Relaxed structures: La3PdCu3

One point defect at a time was put into La3PdCu3: Cu vacancy (next to 2 Cu); Cu-on-La antisite (12-fold site). The perfect cell has 35 atoms. Its lattice was held, and the atoms relaxed.

La3PdCu3 (Imm2), relaxed in r2SCAN:
{"group": "Imm2", "cell": {"a": 3.948, "b": 4.375, "c": 19.352}, "sites": [["Cu", "2a", 0, 0, 0.253], ["Cu", "2b", 0, 0.5, 0.1872], ["Cu", "2b", 0, 0.5, 0.4616], ["La", "2a", 0, 0, 0.8213], ["La", "2b", 0, 0.5, 0.6395], ["La", "2b", 0, 0.5, 0.9984], ["Pd", "2a", 0, 0, 0.3847]]}

La3PdCu3 (Imm2), relaxed in PBEsol:
{"group": "Imm2", "cell": {"a": 3.871, "b": 4.324, "c": 18.98}, "sites": [["Cu", "2a", 0, 0, 0.2524], ["Cu", "2b", 0, 0.5, 0.186], ["Cu", "2b", 0, 0.5, 0.4621], ["La", "2a", 0, 0, 0.8216], ["La", "2b", 0, 0.5, 0.0014], ["La", "2b", 0, 0.5, 0.637], ["Pd", "2a", 0, 0, 0.3852]]}

La3PdCu3 (Imm2), relaxed in r2SCAN+D3(BJ)-ATM:
{"group": "Imm2", "cell": {"a": 3.909, "b": 4.352, "c": 19.278}, "sites": [["Cu", "2a", 0, 0, 0.1867], ["Cu", "2a", 0, 0, 0.4619], ["Cu", "2b", 0, 0.5, 0.2529], ["La", "2a", 0, 0, 0.6387], ["La", "2a", 0, 0, 0.9996], ["La", "2b", 0, 0.5, 0.8213], ["Pd", "2b", 0, 0.5, 0.3847]]}

A neutral Cu vacancy (next to 2 Cu) in La3PdCu3 (Imm2), 35-atom cell, relaxed in r2SCAN:
34
Lattice="-7.8961 4.3753 0 3.948 8.7507 0 -5.922 -2.1877 -9.6759" pbc="T T T"
La -13.804 2.198 -9.661
La -5.936 2.178 -9.661
La -9.866 6.544 -9.669
La -5.926 6.582 -9.669
La -9.87 2.188 -9.588
Cu -3.948 4.375 -8.951
Cu -7.894 -0.011 -8.923
Cu -11.846 4.387 -8.923
Cu -7.879 4.375 -8.931
Cu -7.913 8.751 -8.931
Pd -3.95 2.22 -7.45
Pd -3.946 6.531 -7.45
Pd -7.896 6.563 -7.451
Pd -7.889 2.186 -7.436
Pd -7.903 10.94 -7.436
La -5.922 0 -6.205
La -9.865 4.378 -6.209
La -5.929 4.377 -6.239
La -1.967 4.373 -6.239
La -5.927 8.748 -6.209
Cu -3.956 2.119 -4.924
Cu -7.883 2.189 -4.886
Cu -7.896 6.563 -4.899
Cu -3.94 6.632 -4.924
Cu -0.013 6.562 -4.886
Cu -7.905 4.384 -3.622
Cu 0.009 4.367 -3.622
Cu -3.947 8.747 -3.577
Cu -0.001 8.754 -3.577
La -5.939 2.18 -2.704
La -1.967 2.205 -2.719
La -5.929 6.546 -2.719
La -1.957 6.571 -2.704
La -5.922 10.938 -2.703

A neutral Cu vacancy (next to 2 Cu) in La3PdCu3 (Imm2), 35-atom cell, relaxed in PBEsol:
34
Lattice="-7.7422 4.3241 0 3.8713 8.6486 0 -5.8068 -2.1623 -9.4899" pbc="T T T"
La -9.678 2.162 -9.474
Cu -7.744 -0.009 -8.761
Cu -11.611 4.333 -8.761
Cu -7.726 4.322 -8.773
Cu -3.871 4.324 -8.785
Cu -7.758 8.65 -8.773
Pd -7.742 2.161 -7.305
Pd -3.87 2.188 -7.31
Pd -7.742 6.486 -7.318
Pd -3.873 6.46 -7.31
Pd -7.742 10.811 -7.305
La -5.807 0 -6.086
La -9.678 4.329 -6.098
La -5.817 4.325 -6.128
La -1.925 4.323 -6.128
La -5.807 8.644 -6.098
Cu -3.882 2.126 -4.802
Cu -7.734 2.163 -4.781
Cu -7.742 6.486 -4.793
Cu -3.86 6.523 -4.802
Cu -0.008 6.485 -4.781
Cu -7.77 4.334 -3.528
Cu 0.028 4.315 -3.528
Cu -3.867 8.641 -3.492
Cu -0.004 8.656 -3.492
La -5.823 2.172 -2.601
La -1.934 2.202 -2.619
La -5.809 6.446 -2.619
La -1.919 6.477 -2.601
La -5.806 10.811 -2.605
La -3.866 8.629 -0.052
La -0.005 8.668 -0.052
La -7.735 4.338 -0.035
La -0.007 4.31 -0.035

A neutral Cu-on-La antisite (12-fold site) in La3PdCu3 (Imm2), 35-atom cell, relaxed in r2SCAN:
35
Lattice="-7.8961 4.3753 0 3.948 8.7507 0 -5.922 -2.1877 -9.6759" pbc="T T T"
La -9.866 2.212 -9.667
La -5.927 2.163 -9.667
La -5.922 6.563 -9.667
La -1.97 6.496 -9.582
La -9.874 6.63 -9.582
Cu -4.032 4.374 -9.012
Cu -7.813 8.752 -9.012
Cu -7.909 -0.021 -8.924
Cu -11.844 4.375 -8.948
Cu -7.883 4.397 -8.924
Pd -7.896 2.188 -7.474
Pd -3.96 2.206 -7.482
Pd -3.958 6.538 -7.475
Pd -7.886 6.589 -7.475
Pd -7.884 10.92 -7.482
La -5.915 0.004 -6.262
La -9.877 4.371 -6.262
La -5.856 4.404 -6.235
La -5.988 8.722 -6.235
Cu -1.974 4.375 -5.149
Cu -3.79 2.294 -4.959
Cu -3.788 6.455 -4.953
Cu -0.158 6.457 -4.959
Cu -8.056 6.671 -4.953
Cu -7.896 2.188 -4.941
Cu -7.92 4.413 -3.712
Cu -3.924 8.713 -3.712
Cu 0 8.751 -3.742
Cu -3.927 4.371 -3.574
Cu -0.021 4.38 -3.574
La -5.924 2.175 -2.771
La -5.922 6.563 -2.754
La -5.92 10.951 -2.771
La -1.972 2.205 -2.704
La -1.976 6.545 -2.704

A neutral Cu-on-La antisite (12-fold site) in La3PdCu3 (Imm2), 35-atom cell, relaxed in PBEsol:
35
Lattice="-7.7422 4.3241 0 3.8713 8.6486 0 -5.8068 -2.1623 -9.4899" pbc="T T T"
Cu -3.923 4.328 -8.855
Cu -7.69 8.645 -8.855
Cu -11.613 4.324 -8.773
Cu -7.752 -0.023 -8.748
Cu -7.732 4.347 -8.748
Pd -7.742 2.162 -7.335
Pd -3.825 2.2 -7.344
Pd -3.821 6.445 -7.333
Pd -7.792 6.527 -7.333
Pd -7.788 10.773 -7.344
La -5.794 0.025 -6.147
La -9.69 4.299 -6.147
La -5.724 4.361 -6.118
La -5.889 8.612 -6.118
Cu -1.935 4.324 -5.137
Cu -7.742 2.162 -4.828
Cu -3.684 2.261 -4.848
Cu -3.681 6.393 -4.841
Cu -0.187 6.388 -4.848
Cu -7.933 6.579 -4.841
Cu 0 8.649 -3.652
Cu -7.767 4.361 -3.613
Cu -3.846 8.612 -3.613
Cu -3.841 4.325 -3.486
Cu -0.03 4.324 -3.486
La -5.79 2.153 -2.685
La -5.807 6.486 -2.683
La -5.823 10.82 -2.685
La -1.941 2.182 -2.585
La -1.93 6.467 -2.585
La -3.881 4.339 -0.025
La 0.01 4.31 -0.025
La 0 8.649 -0.006
La -3.878 8.695 -0.003
La -3.864 12.926 -0.003

A neutral Cu-on-La antisite (12-fold site) in La3PdCu3 (Imm2), 35-atom cell, relaxed in r2SCAN+D3(BJ)-ATM:
35
Lattice="-7.818 4.3523 0 3.909 8.7046 0 -5.8635 -2.1762 -9.6392" pbc="T T T"
La -9.775 2.194 -9.637
La -5.861 2.158 -9.637
La -5.864 6.528 -9.621
La -9.779 6.581 -9.596
La -9.766 10.828 -9.596
Cu -3.969 4.354 -8.993
Cu -7.758 8.703 -8.993
Cu -7.828 -0.027 -8.88
Cu -11.727 4.352 -8.899
Cu -7.808 4.379 -8.88
Pd -3.873 2.219 -7.451
Pd -7.854 10.838 -7.451
Pd -7.818 2.176 -7.441
Pd -3.866 6.479 -7.439
Pd -7.861 6.578 -7.439
La -5.851 0.019 -6.238
La -9.785 4.334 -6.238
La -5.787 4.391 -6.211
La -5.94 8.666 -6.211
Cu -1.955 4.352 -5.184
Cu -7.818 2.176 -4.917
Cu -3.728 2.284 -4.939
Cu -3.727 6.426 -4.929
Cu -0.181 6.421 -4.939
Cu -8 6.631 -4.929
Cu -7.843 4.39 -3.686
Cu -3.884 8.667 -3.686
Cu 0 8.705 -3.722
Cu -3.876 4.351 -3.556
Cu -0.033 4.353 -3.556
La -5.855 2.166 -2.753
La -5.872 10.891 -2.753
La -1.958 2.191 -2.668
La -5.864 6.528 -2.739
La -1.951 6.513 -2.668
